Relaxed structures: Cs3Bi2Br9

Biaxial strain was applied to Cs3Bi2Br9 in the (0001) plane. Positive strain is tensile. The atoms and the rest of the lattice relaxed, so that the only stress is the imposed one.

Cs3Bi2Br9 (P-3m1), relaxed in HSE06 (our DFT code):
{"group": "P-3m1", "cell": {"a": 8.147, "c": 10.024}, "sites": [["Bi", "2d", "1/3", "2/3", 0.8139], ["Br", "3e", 0, 0.5, 0], ["Br", "6i", 0.1711, 0.3421, 0.6658], ["Cs", "1a", 0, 0, 0], ["Cs", "2d", "1/3", "2/3", 0.3376]]}

Cs3Bi2Br9 (P-3m1), relaxed in rev-vdW-DF2 (CP2K):
{"group": "P-3m1", "cell": {"a": 7.986, "c": 9.918}, "sites": [["Bi", "2d", "1/3", "2/3", 0.8042], ["Br", "3e", 0, 0.5, 0], ["Br", "6i", 0.1624, 0.3248, 0.6572], ["Cs", "1a", 0, 0, 0], ["Cs", "2d", "1/3", "2/3", 0.3325]]}

Cs3Bi2Br9 (P-3m1), -3% biaxial strain in the (0001) plane, relaxed in HSE06 (our DFT code):
{"group": "P-3m1", "cell": {"a": 7.905, "c": 10.255}, "sites": [["Bi", "2d", "1/3", "2/3", 0.8126], ["Br", "3e", 0, 0.5, 0], ["Br", "6i", 0.1667, 0.3334, 0.6669], ["Cs", "1a", 0, 0, 0], ["Cs", "2d", "1/3", "2/3", 0.3423]]}

Cs3Bi2Br9 (P-3m1), -3% biaxial strain in the (0001) plane, relaxed in PBEsol (our DFT code):
{"group": "P-3m1", "cell": {"a": 7.675, "c": 10.042}, "sites": [["Bi", "2d", "1/3", "2/3", 0.808], ["Br", "3e", 0, 0.5, 0], ["Br", "6i", 0.161, 0.3221, 0.6606], ["Cs", "1a", 0, 0, 0], ["Cs", "2d", "1/3", "2/3", 0.3447]]}

Cs3Bi2Br9 (P-3m1), -3% biaxial strain in the (0001) plane, relaxed in r2SCAN (our DFT code):
{"group": "P-3m1", "cell": {"a": 7.796, "c": 10.153}, "sites": [["Bi", "2d", "1/3", "2/3", 0.8086], ["Br", "3e", 0, 0.5, 0], ["Br", "6i", 0.1633, 0.3265, 0.6625], ["Cs", "1a", 0, 0, 0], ["Cs", "2d", "1/3", "2/3", 0.3411]]}

Cs3Bi2Br9 (P-3m1), -3% biaxial strain in the (0001) plane, relaxed in rev-vdW-DF2 (CP2K):
{"group": "P-3m1", "cell": {"a": 7.746, "c": 10.139}, "sites": [["Bi", "2d", "1/3", "2/3", 0.803], ["Br", "3e", 0, 0.5, 0], ["Br", "6i", 0.1591, 0.3182, 0.6567], ["Cs", "1a", 0, 0, 0], ["Cs", "2d", "1/3", "2/3", 0.3361]]}

Cs3Bi2Br9 (P-3m1), -1.5% biaxial strain in the (0001) plane, relaxed in HSE06 (our DFT code):
{"group": "P-3m1", "cell": {"a": 8.028, "c": 10.14}, "sites": [["Bi", "2d", "1/3", "2/3", 0.8133], ["Br", "3e", 0, 0.5, 0], ["Br", "6i", 0.1688, 0.3377, 0.6665], ["Cs", "1a", 0, 0, 0], ["Cs", "2d", "1/3", "2/3", 0.3398]]}

Cs3Bi2Br9 (P-3m1), -1.5% biaxial strain in the (0001) plane, relaxed in PBEsol (our DFT code):
{"group": "P-3m1", "cell": {"a": 7.793, "c": 9.922}, "sites": [["Bi", "2d", "1/3", "2/3", 0.8086], ["Br", "3e", 0, 0.5, 0], ["Br", "6i", 0.1628, 0.3257, 0.6606], ["Cs", "1a", 0, 0, 0], ["Cs", "2d", "1/3", "2/3", 0.3419]]}

Cs3Bi2Br9 (P-3m1), -1.5% biaxial strain in the (0001) plane, relaxed in r2SCAN (our DFT code):
{"group": "P-3m1", "cell": {"a": 7.917, "c": 10.041}, "sites": [["Bi", "2d", "1/3", "2/3", 0.8093], ["Br", "3e", 0, 0.5, 0], ["Br", "6i", 0.1651, 0.3302, 0.6626], ["Cs", "1a", 0, 0, 0], ["Cs", "2d", "1/3", "2/3", 0.3388]]}

Cs3Bi2Br9 (P-3m1), -1.5% biaxial strain in the (0001) plane, relaxed in rev-vdW-DF2 (CP2K):
{"group": "P-3m1", "cell": {"a": 7.866, "c": 10.029}, "sites": [["Bi", "2d", "1/3", "2/3", 0.8037], ["Br", "3e", 0, 0.5, 0], ["Br", "6i", 0.1606, 0.3213, 0.6572], ["Cs", "1a", 0, 0, 0], ["Cs", "2d", "1/3", "2/3", 0.3346]]}

Cs3Bi2Br9 (P-3m1), +1.5% biaxial strain in the (0001) plane, relaxed in HSE06 (our DFT code):
{"group": "P-3m1", "cell": {"a": 8.272, "c": 9.918}, "sites": [["Bi", "2d", "1/3", "2/3", 0.8149], ["Br", "3e", 0, 0.5, 0], ["Br", "6i", 0.1735, 0.347, 0.6652], ["Cs", "1a", 0, 0, 0], ["Cs", "2d", "1/3", "2/3", 0.3364]]}

Cs3Bi2Br9 (P-3m1), +1.5% biaxial strain in the (0001) plane, relaxed in PBEsol (our DFT code):
{"group": "P-3m1", "cell": {"a": 8.031, "c": 9.706}, "sites": [["Bi", "2d", "1/3", "2/3", 0.8106], ["Br", "3e", 0, 0.5, 0], ["Br", "6i", 0.1672, 0.3345, 0.6601], ["Cs", "1a", 0, 0, 0], ["Cs", "2d", "1/3", "2/3", 0.3385]]}

Cs3Bi2Br9 (P-3m1), +1.5% biaxial strain in the (0001) plane, relaxed in r2SCAN (our DFT code):
{"group": "P-3m1", "cell": {"a": 8.158, "c": 9.837}, "sites": [["Bi", "2d", "1/3", "2/3", 0.8112], ["Br", "3e", 0, 0.5, 0], ["Br", "6i", 0.1695, 0.3389, 0.6621], ["Cs", "1a", 0, 0, 0], ["Cs", "2d", "1/3", "2/3", 0.3357]]}

Cs3Bi2Br9 (P-3m1), +1.5% biaxial strain in the (0001) plane, relaxed in rev-vdW-DF2 (CP2K):
{"group": "P-3m1", "cell": {"a": 8.105, "c": 9.814}, "sites": [["Bi", "2d", "1/3", "2/3", 0.8051], ["Br", "3e", 0, 0.5, 0], ["Br", "6i", 0.1644, 0.3287, 0.657], ["Cs", "1a", 0, 0, 0], ["Cs", "2d", "1/3", "2/3", 0.3313]]}

Cs3Bi2Br9 (P-3m1), +3% biaxial strain in the (0001) plane, relaxed in HSE06 (our DFT code):
{"group": "P-3m1", "cell": {"a": 8.394, "c": 9.814}, "sites": [["Bi", "2d", "1/3", "2/3", 0.816], ["Br", "3e", 0, 0.5, 0], ["Br", "6i", 0.1759, 0.3519, 0.6645], ["Cs", "1a", 0, 0, 0], ["Cs", "2d", "1/3", "2/3", 0.3356]]}

Cs3Bi2Br9 (P-3m1), +3% biaxial strain in the (0001) plane, relaxed in PBEsol (our DFT code):
{"group": "P-3m1", "cell": {"a": 8.149, "c": 9.605}, "sites": [["Bi", "2d", "1/3", "2/3", 0.8119], ["Br", "3e", 0, 0.5, 0], ["Br", "6i", 0.1697, 0.3393, 0.6596], ["Cs", "1a", 0, 0, 0], ["Cs", "2d", "1/3", "2/3", 0.3374]]}

Cs3Bi2Br9 (P-3m1), +3% biaxial strain in the (0001) plane, relaxed in r2SCAN (our DFT code):
{"group": "P-3m1", "cell": {"a": 8.278, "c": 9.74}, "sites": [["Bi", "2d", "1/3", "2/3", 0.8123], ["Br", "3e", 0, 0.5, 0], ["Br", "6i", 0.1719, 0.3437, 0.6616], ["Cs", "1a", 0, 0, 0], ["Cs", "2d", "1/3", "2/3", 0.3345]]}

Cs3Bi2Br9 (P-3m1), +3% biaxial strain in the (0001) plane, relaxed in rev-vdW-DF2 (CP2K):
{"group": "P-3m1", "cell": {"a": 8.225, "c": 9.718}, "sites": [["Bi", "2d", "1/3", "2/3", 0.8061], ["Br", "3e", 0, 0.5, 0], ["Br", "6i", 0.1666, 0.3332, 0.6567], ["Cs", "1a", 0, 0, 0], ["Cs", "2d", "1/3", "2/3", 0.33]]}

Cs3Bi2Br9 (P-3m1), +3% biaxial strain in the (0001) plane, other dimensions held, relaxed in HSE06 (our DFT code):
{"group": "P-3m1", "cell": {"a": 8.394, "c": 10.028}, "sites": [["Bi", "2d", "1/3", "2/3", 0.8184], ["Br", "3e", 0, 0.5, 0], ["Br", "6i", 0.1764, 0.3529, 0.6687], ["Cs", "1a", 0, 0, 0], ["Cs", "2d", "1/3", "2/3", 0.3378]]}

Cs3Bi2Br9 (P-3m1), +3% biaxial strain in the (0001) plane, other dimensions held, relaxed in PBEsol (our DFT code):
{"group": "P-3m1", "cell": {"a": 8.149, "c": 9.81}, "sites": [["Bi", "2d", "1/3", "2/3", 0.8141], ["Br", "3e", 0, 0.5, 0], ["Br", "6i", 0.1704, 0.3407, 0.6629], ["Cs", "1a", 0, 0, 0], ["Cs", "2d", "1/3", "2/3", 0.3408]]}

Cs3Bi2Br9 (P-3m1), +3% biaxial strain in the (0001) plane, other dimensions held, relaxed in r2SCAN (our DFT code):
{"group": "P-3m1", "cell": {"a": 8.278, "c": 9.937}, "sites": [["Bi", "2d", "1/3", "2/3", 0.8142], ["Br", "3e", 0, 0.5, 0], ["Br", "6i", 0.1724, 0.3448, 0.6648], ["Cs", "1a", 0, 0, 0], ["Cs", "2d", "1/3", "2/3", 0.3366]]}

Cs3Bi2Br9 (P-3m1), +3% biaxial strain in the (0001) plane, other dimensions held, relaxed in rev-vdW-DF2 (CP2K):
{"group": "P-3m1", "cell": {"a": 8.225, "c": 9.919}, "sites": [["Bi", "2d", "1/3", "2/3", 0.8079], ["Br", "3e", 0, 0.5, 0], ["Br", "6i", 0.1673, 0.3345, 0.6594], ["Cs", "1a", 0, 0, 0], ["Cs", "2d", "1/3", "2/3", 0.3313]]}
